Relaxed structures: AuSbS2

In AuSbS2, a fraction x of the Sb atoms was replaced by As. Every composition used one cell of 8 atoms with 2 of these sites, and the atoms and the lattice relaxed.

AuSbS2 (P-1), relaxed in PBEsol (our DFT code):
{"group": "P-1", "cell": {"a": 5.496, "b": 6.468, "c": 6.47, "alpha": 63.5, "beta": 79.33, "gamma": 86.38}, "sites": [["Au", "2i", 0.0431, 0.2292, 0.5318], ["S", "2i", 0.2224, 0.8548, 0.121], ["S", "2i", 0.4049, 0.2717, 0.2779], ["Sb", "2i", 0.3559, 0.3071, 0.8911]]}

AuSbS2 (P-1), relaxed in OFR2 (VASP):
{"group": "P-1", "cell": {"a": 5.589, "b": 6.482, "c": 6.488, "alpha": 63.03, "beta": 86.04, "gamma": 78.77}, "sites": [["Au", "2i", 0.0409, 0.5314, 0.2285], ["S", "2i", 0.2247, 0.1196, 0.8561], ["S", "2i", 0.4029, 0.2785, 0.2706], ["Sb", "2i", 0.3619, 0.8902, 0.3087]]}

Au2SbAsS4 (P1), relaxed in OFR2 (VASP):
8
Lattice="5.4096 0.1477 0.6721 -1.2984 6.1925 -0.5273 -0.3264 -2.2995 5.943" pbc="T T T"
Au -0.528 2.4 1.204
S 4.011 0.477 1.365
S 1.165 3.911 1.524
As 1.856 -0.084 1.905
Sb 2.114 4.091 4.09
S 2.511 0.188 4.491
S -0.177 3.501 4.836
Au 4.186 1.679 4.936

AuAsS2 (P-1), relaxed in r2SCAN (our DFT code):
{"group": "P-1", "cell": {"a": 5.645, "b": 6.085, "c": 6.352, "alpha": 109.2, "beta": 92.19, "gamma": 100.88}, "sites": [["As", "2i", 0.3983, 0.081, 0.2708], ["Au", "2i", 0.0342, 0.4685, 0.2412], ["S", "2i", 0.2284, 0.8956, 0.8546], ["S", "2i", 0.4049, 0.7232, 0.3054]]}

AuAsS2 (P-1), relaxed in OFR2 (VASP):
{"group": "P-1", "cell": {"a": 5.389, "b": 6.104, "c": 6.244, "alpha": 111.31, "beta": 90.67, "gamma": 99.08}, "sites": [["As", "2i", 0.3829, 0.0828, 0.2793], ["Au", "2i", 0.0394, 0.4736, 0.2417], ["S", "2i", 0.2235, 0.8894, 0.8517], ["S", "2i", 0.42, 0.7209, 0.2921]]}
